Relaxed structures: Ge2SiN4

Biaxial strain was applied to Ge2SiN4 in the (001) plane. Positive strain is tensile. Indices refer to the conventional cell of the ordered crystal (P21/m). On the hexagonal axes of the simpler crystal in which Si and Ge aren't told apart, (001) is of the type {10-10}. The atoms and the rest of the lattice relaxed, so that the only stress is the imposed one.

Ge2SiN4 (P21/m), -1.5% biaxial strain in the (001) plane, relaxed in PBEsol (VASP):
{"group": "P2_1/m", "cell": {"a": 7.76, "b": 2.976, "c": 7.949, "beta": 118.89}, "sites": [["Ge", "2e", 0.1638, 0.25, 0.762], ["Ge", "2e", 0.4034, 0.75, 0.1741], ["N", "2e", 0.0118, 0.75, 0.6909], ["N", "2e", 0.307, 0.75, 0.3457], ["N", "2e", 0.3232, 0.25, 0.0248], ["N", "2e", 0.3314, 0.25, 0.6617], ["Si", "2e", 0.2424, 0.25, 0.416]]}

Ge2SiN4 (P21/m), -1.5% biaxial strain in the (001) plane, relaxed in LDA (CP2K):
{"group": "P2_1/m", "cell": {"a": 7.678, "b": 2.943, "c": 7.863, "beta": 118.98}, "sites": [["Ge", "2e", 0.164, 0.25, 0.7624], ["Ge", "2e", 0.4031, 0.75, 0.1736], ["N", "2e", 0.013, 0.75, 0.6909], ["N", "2e", 0.3076, 0.75, 0.3453], ["N", "2e", 0.3236, 0.25, 0.025], ["N", "2e", 0.3318, 0.25, 0.6629], ["Si", "2e", 0.2425, 0.25, 0.4161]]}

Ge2SiN4 (P21/m), -0.75% biaxial strain in the (001) plane, relaxed in PBEsol (VASP):
{"group": "P2_1/m", "cell": {"a": 7.819, "b": 2.999, "c": 7.93, "beta": 119.23}, "sites": [["Ge", "2e", 0.1648, 0.25, 0.7615], ["Ge", "2e", 0.4044, 0.75, 0.1747], ["N", "2e", 0.0138, 0.75, 0.6921], ["N", "2e", 0.3037, 0.75, 0.3429], ["N", "2e", 0.3257, 0.25, 0.0257], ["N", "2e", 0.3307, 0.25, 0.6602], ["Si", "2e", 0.2395, 0.25, 0.4128]]}

Ge2SiN4 (P21/m), -0.75% biaxial strain in the (001) plane, relaxed in LDA (CP2K):
{"group": "P2_1/m", "cell": {"a": 7.737, "b": 2.966, "c": 7.846, "beta": 119.31}, "sites": [["Ge", "2e", 0.1651, 0.25, 0.762], ["Ge", "2e", 0.4041, 0.75, 0.1742], ["N", "2e", 0.0149, 0.75, 0.692], ["N", "2e", 0.3046, 0.75, 0.3428], ["N", "2e", 0.326, 0.25, 0.0259], ["N", "2e", 0.331, 0.25, 0.6614], ["Si", "2e", 0.2397, 0.25, 0.413]]}

Ge2SiN4 (P21/m), +0.75% biaxial strain in the (001) plane, relaxed in PBEsol (VASP):
{"group": "P2_1/m", "cell": {"a": 7.891, "b": 3.044, "c": 7.927, "beta": 119.76}, "sites": [["Ge", "2e", 0.2299, 0.75, 0.4062], ["Ge", "2e", 0.4061, 0.25, 0.1668], ["N", "2e", 0.0402, 0.25, 0.7027], ["N", "2e", 0.3025, 0.25, 0.3303], ["N", "2e", 0.3234, 0.75, 0.0177], ["N", "2e", 0.3281, 0.75, 0.6707], ["Si", "2e", 0.1728, 0.75, 0.7663]]}

Ge2SiN4 (P21/m), +0.75% biaxial strain in the (001) plane, relaxed in LDA (CP2K):
{"group": "P2_1/m", "cell": {"a": 7.811, "b": 3.011, "c": 7.837, "beta": 119.75}, "sites": [["Ge", "2e", 0.2303, 0.75, 0.406], ["Ge", "2e", 0.4058, 0.25, 0.167], ["N", "2e", 0.039, 0.25, 0.7015], ["N", "2e", 0.3025, 0.25, 0.3304], ["N", "2e", 0.3245, 0.75, 0.0185], ["N", "2e", 0.329, 0.75, 0.6704], ["Si", "2e", 0.1727, 0.75, 0.7659]]}

Ge2SiN4 (P21/m), +1.5% biaxial strain in the (001) plane, relaxed in PBEsol (VASP):
{"group": "P2_1/m", "cell": {"a": 7.872, "b": 3.067, "c": 7.907, "beta": 119.1}, "sites": [["Ge", "2e", 0.2298, 0.75, 0.407], ["Ge", "2e", 0.4074, 0.25, 0.1678], ["N", "2e", 0.0406, 0.25, 0.7059], ["N", "2e", 0.3035, 0.25, 0.3325], ["N", "2e", 0.3241, 0.75, 0.0196], ["N", "2e", 0.3274, 0.75, 0.6714], ["Si", "2e", 0.1726, 0.75, 0.7692]]}

Ge2SiN4 (P21/m), +1.5% biaxial strain in the (001) plane, other dimensions held, relaxed in PBEsol (VASP):
{"group": "P2_1/m", "cell": {"a": 7.94, "b": 3.067, "c": 7.976, "beta": 119.68}, "sites": [["Ge", "2e", 0.2283, 0.75, 0.4061], ["Ge", "2e", 0.4059, 0.25, 0.1681], ["N", "2e", 0.0418, 0.25, 0.7042], ["N", "2e", 0.3013, 0.25, 0.3307], ["N", "2e", 0.3239, 0.75, 0.0192], ["N", "2e", 0.3282, 0.75, 0.671], ["Si", "2e", 0.1743, 0.75, 0.768]]}
